Relaxed structures: V6SnSb

In V6SnSb, one Sn atom in 4 was replaced by Ge or Bi. All runs used one cell of 32 atoms, in which the atoms and the lattice relaxed.

Ge substituting for Sn in V6SnSb (Pm-3), 1 in 4, relaxed in PBE (VASP):
{"group": "Im-3", "cell": {"a": 9.849}, "sites": [["Ge", "2a", 0, 0, 0], ["Sb", "8c", 0.25, 0.25, 0.25], ["Sn", "6b", 0, 0, 0.5], ["V", "24g", 0, 0.2428, 0.1243], ["V", "24g", 0, 0.2499, 0.3733]]}

Bi substituting for Sn in V6SnSb (Pm-3), 1 in 4, relaxed in PBE (VASP):
{"group": "Im-3", "cell": {"a": 9.912}, "sites": [["Bi", "2a", 0, 0, 0], ["Sb", "8c", 0.25, 0.25, 0.25], ["Sn", "6b", 0, 0, 0.5], ["V", "24g", 0, 0.2503, 0.3727], ["V", "24g", 0, 0.2527, 0.1289]]}
